Relaxed structures: Sc2VAlO6

The amount of N in Sc2VAlO6 was varied, by putting it in place of one O atom (site 2 of 2) in cells of 40 and 10 atoms. In each cell the atoms and the lattice relaxed.

Sc2VAlO6 (R3), spin-polarized, relaxed in HSE06:
{"group": "R3", "cell": {"a": 5.121, "c": 13.596}, "sites": [["Al", "3a", 0, 0, 0.789], ["O", "9b", 0.0092, 0.3816, 0.0549], ["O", "9b", 0.0277, 0.6383, 0.5509], ["Sc", "3a", 0, 0, 0.5009], ["Sc", "3a", 0, 0, 0.9998], ["V", "3a", 0, 0, 0.2885]]}

Sc2VAlO6 (R3), spin-polarized, relaxed in r2SCAN+D3(BJ)-ATM:
{"group": "R3", "cell": {"a": 5.12, "c": 13.54}, "sites": [["Al", "3a", 0, 0, 0.211], ["O", "9b", 0.0489, 0.3415, 0.2787], ["O", "9b", 0.0572, 0.6966, 0.783], ["Sc", "3a", 0, 0, 0.4979], ["Sc", "3a", 0, 0, 0.9991], ["V", "3a", 0, 0, 0.7115]]}

Sc2VAlO6 (R3), spin-polarized, relaxed in r2SCAN0:
{"group": "R3", "cell": {"a": 5.108, "c": 13.524}, "sites": [["Al", "3a", 0, 0, 0.7891], ["O", "9b", 0.0085, 0.382, 0.0548], ["O", "9b", 0.0282, 0.6381, 0.5508], ["Sc", "3a", 0, 0, 0.0003], ["Sc", "3a", 0, 0, 0.5011], ["V", "3a", 0, 0, 0.2883]]}

N substituting for O (site 2 of 2) in Sc2VAlO6 (R3), 4.17% N, spin-polarized, relaxed in HSE06:
40
Lattice="-0.0115 -5.8982 -4.5187 -5.1566 2.9728 -4.5632 5.0942 2.95 -4.5068" pbc="T T T"
O -1.78 0.283 -10.661
O 0.575 -1.558 -10.616
O 0.994 1.383 -10.618
V -0.053 0.03 -9.679
Sc -2.605 1.485 -9.084
Sc -0.073 5.893 -9.071
Sc -0.055 -2.915 -9.024
Sc 2.511 1.472 -9.036
O -3.234 -2.983 -8.324
O 1.894 -2.997 -8.309
O 4.156 -1.251 -8.295
O -0.985 -1.224 -8.315
O -3.598 -0.151 -8.319
O 1.523 -0.18 -8.304
O -0.674 1.448 -8.315
O 1.582 3.195 -8.322
O -1.044 4.272 -8.307
Al -2.62 -1.464 -7.399
Al 2.529 -1.47 -7.384
Al -0.055 2.99 -7.418
Sc -5.159 0.039 -6.812
Sc -0.05 -0.014 -6.799
Sc -2.593 4.443 -6.839
Sc 2.528 4.417 -6.765
O 0.612 -4.536 -6.089
O -1.757 -2.685 -6.117
O 1.028 -1.598 -6.099
O -1.963 -0.101 -6.096
O 3.168 -0.101 -6.067
N 0.967 1.736 -6.087
O -4.309 1.759 -6.145
O -1.514 2.839 -6.1
O 3.589 2.805 -6.064
V 2.378 1.484 -5.205
V -0.018 -2.952 -5.132
V -2.587 1.497 -5.148
O -0.647 -1.514 -3.793
O 1.632 0.207 -3.777
O -1.004 1.31 -3.774
Al -0.009 0.001 -2.862

N substituting for O (site 2 of 2) in Sc2VAlO6 (R3), 4.17% N, spin-polarized, relaxed in PBEsol:
40
Lattice="0.0001 -5.904 -4.4937 -5.1292 2.9621 -4.5068 5.0947 2.9421 -4.4809" pbc="T T T"
Sc -0.033 2.962 -11.212
O -1.723 0.264 -10.561
O 0.599 -1.56 -10.543
O 1.027 1.343 -10.54
V -0.029 0.008 -9.574
Sc -0.031 -2.926 -8.96
Sc -2.579 1.474 -8.992
Sc 2.529 1.467 -8.958
Sc -0.039 5.89 -8.969
O -3.189 -2.994 -8.259
O 1.918 -3.013 -8.261
O -0.969 -1.239 -8.258
O -3.584 -0.177 -8.267
O 1.534 -0.2 -8.262
O -0.647 1.443 -8.262
O 1.595 3.18 -8.261
O 4.161 -1.266 -8.246
O -1.03 4.261 -8.247
Al -0.04 2.974 -7.356
Al -2.59 -1.476 -7.338
Al 2.538 -1.488 -7.339
Sc -0.03 -0.014 -6.743
Sc -2.568 4.429 -6.741
Sc 2.537 4.4 -6.705
O 0.62 -4.545 -6.055
O -1.703 -2.701 -6.057
O 1.042 -1.623 -6.063
O -1.95 -0.107 -6.054
O -4.246 1.738 -6.068
N 0.98 1.739 -6.056
O 3.166 -0.106 -6.041
O -1.494 2.818 -6.048
O 3.608 2.779 -6.028
V 2.408 1.47 -5.157
V -0.011 -2.956 -5.075
V -2.564 1.481 -5.076
O -0.626 -1.513 -3.763
O 1.639 0.207 -3.75
O -1.002 1.296 -3.759
Al 0.003 -0.001 -2.839

N substituting for O (site 2 of 2) in Sc2VAlO6 (R3), 4.17% N, spin-polarized, relaxed in r2SCAN:
40
Lattice="-0.0178 -5.8948 -4.5035 -5.1901 2.9841 -4.572 5.0999 2.9526 -4.4901" pbc="T T T"
O -1.823 0.303 -10.663
O 0.539 -1.534 -10.597
O 0.961 1.386 -10.595
V -0.073 0.047 -9.656
Sc -2.634 1.492 -9.072
Sc -0.095 5.899 -9.052
Sc -0.072 -2.913 -8.984
Sc 2.503 1.47 -9.004
O -3.262 -2.966 -8.316
O 1.885 -2.988 -8.287
O -1.016 -1.206 -8.314
O 4.15 -1.242 -8.28
O 1.522 -0.182 -8.284
O -3.623 -0.146 -8.311
O -0.696 1.464 -8.306
O 1.558 3.212 -8.316
O -1.074 4.274 -8.305
Al -2.646 -1.45 -7.393
Al 2.528 -1.467 -7.366
Al -0.076 3.002 -7.409
Sc -0.063 -0.004 -6.788
Sc -5.192 0.054 -6.809
Sc -2.623 4.453 -6.826
Sc 2.525 4.424 -6.744
O -4.347 1.779 -6.153
O 0.595 -4.522 -6.071
O -1.782 -2.666 -6.118
O 1.007 -1.598 -6.084
O -1.997 -0.083 -6.095
O 3.162 -0.098 -6.061
N 0.95 1.753 -6.088
O -1.54 2.84 -6.092
O 3.589 2.809 -6.051
V 2.375 1.487 -5.193
V -0.025 -2.941 -5.113
V -2.606 1.51 -5.141
O -0.656 -1.505 -3.788
O 1.624 0.209 -3.767
O -1.007 1.308 -3.767
Al -0.014 0.003 -2.855

N substituting for O (site 2 of 2) in Sc2VAlO6 (R3), 4.17% N, spin-polarized, relaxed in r2SCAN+D3(BJ)-ATM:
40
Lattice="-0.0171 -5.8849 -4.4874 -5.1821 2.9804 -4.5567 5.0921 2.9483 -4.4757" pbc="T T T"
Sc 2.504 -1.467 -11.206
O 0.538 -1.531 -10.566
O -1.818 0.304 -10.627
O 0.961 1.385 -10.561
V -0.072 0.048 -9.624
Sc -2.629 1.491 -9.036
Sc 2.498 1.47 -8.968
Sc -0.095 5.892 -9.017
Sc -0.07 -2.907 -8.95
O -3.256 -2.959 -8.289
O 1.884 -2.982 -8.259
O -1.015 -1.202 -8.287
O 4.143 -1.238 -8.253
O 1.518 -0.184 -8.258
O -3.616 -0.146 -8.284
O -0.693 1.463 -8.278
O 1.553 3.209 -8.291
O -1.076 4.266 -8.282
Al -2.641 -1.447 -7.366
Al -0.076 2.999 -7.384
Al 2.525 -1.464 -7.341
Sc -0.063 -0.002 -6.759
Sc -5.182 0.055 -6.781
Sc -2.62 4.446 -6.798
O 0.593 -4.513 -6.05
O -1.779 -2.659 -6.099
O 1.008 -1.595 -6.065
O -1.994 -0.082 -6.075
O -4.339 1.78 -6.134
N 0.95 1.753 -6.07
O -1.536 2.836 -6.074
O 3.157 -0.098 -6.043
O 3.585 2.805 -6.032
V 2.374 1.484 -5.175
V -0.024 -2.935 -5.095
V -2.601 1.509 -5.124
O -0.655 -1.501 -3.777
O 1.62 0.21 -3.756
O -1.005 1.305 -3.756
Al -0.014 0.004 -2.845

N substituting for O (site 2 of 2) in Sc2VAlO6 (R3), 16.7% N, spin-polarized, relaxed in HSE06:
10
Lattice="-5.1127 0.0444 -0.056 -2.5947 4.468 -0.0216 2.5199 -1.5106 -4.4972" pbc="T T T"
Sc -2.615 -1.452 -4.511
O -3.525 0.259 -3.816
O -1.034 1.296 -3.768
O -3.241 2.929 -3.81
Al -0.06 0.008 -2.873
Sc -2.593 1.461 -2.308
O -1.48 -0.143 -1.562
O -4.512 1.429 -1.586
N -1.593 3.235 -1.58
V -5.299 3.018 -0.744

N substituting for O (site 2 of 2) in Sc2VAlO6 (R3), 16.7% N, spin-polarized, relaxed in PBEsol:
10
Lattice="-5.1158 0.0442 -0.0506 -2.5963 4.4557 -0.014 2.5258 -1.5115 -4.4741" pbc="T T T"
Sc -5.205 3.002 -4.487
O -3.52 0.257 -3.787
O -1.041 1.285 -3.757
O -3.239 2.915 -3.79
Al -0.055 0.001 -2.854
Sc -2.592 1.456 -2.269
O -4.519 1.43 -1.583
N -1.596 3.232 -1.577
O -1.48 -0.147 -1.547
V -5.291 3.003 -0.722

N substituting for O (site 2 of 2) in Sc2VAlO6 (R3), 16.7% N, spin-polarized, relaxed in r2SCAN:
10
Lattice="-5.1253 0.0434 -0.0527 -2.6003 4.4753 -0.0191 2.5287 -1.5137 -4.4967" pbc="T T T"
Sc -5.219 3.019 -4.517
O -3.536 0.258 -3.809
O -1.036 1.292 -3.772
O -3.245 2.938 -3.806
Al -0.058 0.007 -2.871
Sc -2.599 1.464 -2.294
O -1.48 -0.143 -1.563
O -4.524 1.428 -1.59
N -1.598 3.242 -1.584
V -5.305 3.02 -0.738

N substituting for O (site 2 of 2) in Sc2VAlO6 (R3), 16.7% N, spin-polarized, relaxed in r2SCAN+D3(BJ)-ATM:
10
Lattice="-5.1169 0.0428 -0.0511 -2.5955 4.4672 -0.0192 2.5256 -1.5099 -4.4791" pbc="T T T"
Sc -5.208 3.014 -4.492
O -3.53 0.259 -3.795
O -1.036 1.288 -3.762
O -3.236 2.934 -3.792
Al -0.056 0.008 -2.859
Sc -2.593 1.462 -2.278
O -1.476 -0.143 -1.556
O -4.518 1.426 -1.586
N -1.594 3.238 -1.581
V -5.293 3.014 -0.733

N substituting for O (site 2 of 2) in Sc2VAlO6 (R3), 16.7% N, spin-polarized, relaxed in r2SCAN0:
10
Lattice="-5.0972 0.0445 -0.0549 -2.5871 4.4574 -0.0237 2.513 -1.5045 -4.4714" pbc="T T T"
Sc -5.193 3.011 -4.501
O -3.519 0.264 -3.796
O -1.034 1.289 -3.753
O -3.226 2.928 -3.789
Al -0.059 0.012 -2.858
Sc -2.586 1.459 -2.288
O -1.472 -0.143 -1.555
O -4.503 1.424 -1.581
N -1.585 3.229 -1.573
V -5.28 3.012 -0.741
